Relaxed structures: UPSe

A uniaxial stress strained UPSe along [001]. Positive strain is tensile. The atoms and the rest of the lattice relaxed, so that the only stress is the imposed one.

UPSe (P4/nmm), spin-polarized, unstable to distortion according to a learned potential, relaxed in r2SCAN (VASP):
{"group": "P4/nmm", "origin": 2, "cell": {"a": 3.891, "c": 8.596}, "sites": [["P", "2a", 0.25, 0.75, 0], ["Se", "2c", 0.25, 0.25, 0.3704], ["U", "2c", 0.25, 0.25, 0.7454]]}

UPSe (P4/nmm), +0.8% uniaxial strain along [001], spin-polarized, relaxed in PBEsol (our DFT code):
{"group": "P4/nmm", "origin": 2, "cell": {"a": 3.818, "c": 8.157}, "sites": [["P", "2a", 0.25, 0.75, 0], ["Se", "2c", 0.25, 0.25, 0.3655], ["U", "2c", 0.25, 0.25, 0.7409]]}

UPSe (P4/nmm), +0.8% uniaxial strain along [001], spin-polarized, relaxed in r2SCAN (VASP):
{"group": "P4/nmm", "origin": 2, "cell": {"a": 3.882, "c": 8.663}, "sites": [["P", "2a", 0.25, 0.75, 0], ["Se", "2c", 0.25, 0.25, 0.3702], ["U", "2c", 0.25, 0.25, 0.7465]]}

UPSe (P4/nmm), +0.8% uniaxial strain along [001], spin-polarized, relaxed in HSE06 (our DFT code):
{"group": "P4/nmm", "origin": 2, "cell": {"a": 3.901, "c": 8.403}, "sites": [["P", "2a", 0.25, 0.75, 0], ["Se", "2c", 0.25, 0.25, 0.3683], ["U", "2c", 0.25, 0.25, 0.75]]}

UPSe (P4/nmm), +1.6% uniaxial strain along [001], spin-polarized, relaxed in PBEsol (our DFT code):
{"group": "P4/nmm", "origin": 2, "cell": {"a": 3.809, "c": 8.222}, "sites": [["P", "2a", 0.25, 0.75, 0], ["Se", "2c", 0.25, 0.25, 0.3662], ["U", "2c", 0.25, 0.25, 0.7421]]}

UPSe (P4/nmm), +1.6% uniaxial strain along [001], spin-polarized, relaxed in r2SCAN (VASP):
{"group": "P4/nmm", "origin": 2, "cell": {"a": 3.874, "c": 8.731}, "sites": [["P", "2a", 0.25, 0.75, 0], ["Se", "2c", 0.25, 0.25, 0.3698], ["U", "2c", 0.25, 0.25, 0.7478]]}

UPSe (P4/nmm), +1.6% uniaxial strain along [001], spin-polarized, relaxed in HSE06 (our DFT code):
{"group": "P4/nmm", "origin": 2, "cell": {"a": 3.892, "c": 8.47}, "sites": [["P", "2a", 0.25, 0.75, 0], ["Se", "2c", 0.25, 0.25, 0.3678], ["U", "2c", 0.25, 0.25, 0.7511]]}

UPSe (P4/nmm), +2.4% uniaxial strain along [001], spin-polarized, relaxed in PBEsol (our DFT code):
{"group": "P4/nmm", "origin": 2, "cell": {"a": 3.8, "c": 8.287}, "sites": [["P", "2a", 0.25, 0.75, 0], ["Se", "2c", 0.25, 0.25, 0.3668], ["U", "2c", 0.25, 0.25, 0.7434]]}

UPSe (P4/nmm), +2.4% uniaxial strain along [001], spin-polarized, relaxed in r2SCAN (VASP):
{"group": "P4/nmm", "origin": 2, "cell": {"a": 3.866, "c": 8.8}, "sites": [["P", "2a", 0.25, 0.75, 0], ["Se", "2c", 0.25, 0.25, 0.3692], ["U", "2c", 0.25, 0.25, 0.7492]]}

UPSe (P4/nmm), +2.4% uniaxial strain along [001], spin-polarized, relaxed in HSE06 (our DFT code) (doubtful):
{"group": "P4/nmm", "origin": 2, "cell": {"a": 3.878, "c": 8.536}, "sites": [["P", "2a", 0.25, 0.75, 0], ["Se", "2c", 0.25, 0.25, 0.3725], ["U", "2c", 0.25, 0.25, 0.7418]]}

UPSe (P4/nmm), +2.4% uniaxial strain along [001], other dimensions held, spin-polarized, relaxed in PBEsol (our DFT code):
{"group": "P4/nmm", "origin": 2, "cell": {"a": 3.826, "c": 8.287}, "sites": [["P", "2a", 0.25, 0.75, 0], ["Se", "2c", 0.25, 0.25, 0.3657], ["U", "2c", 0.25, 0.25, 0.7434]]}

UPSe (P4/nmm), +2.4% uniaxial strain along [001], other dimensions held, spin-polarized, relaxed in r2SCAN (VASP):
{"group": "P4/nmm", "origin": 2, "cell": {"a": 3.891, "c": 8.8}, "sites": [["P", "2a", 0.25, 0.75, 0], ["Se", "2c", 0.25, 0.25, 0.3684], ["U", "2c", 0.25, 0.25, 0.7488]]}

UPSe (P4/nmm), +2.4% uniaxial strain along [001], other dimensions held, spin-polarized, relaxed in HSE06 (our DFT code):
{"group": "P4/nmm", "origin": 2, "cell": {"a": 3.911, "c": 8.536}, "sites": [["P", "2a", 0.25, 0.75, 0], ["Se", "2c", 0.25, 0.25, 0.3717], ["U", "2c", 0.25, 0.25, 0.7412]]}
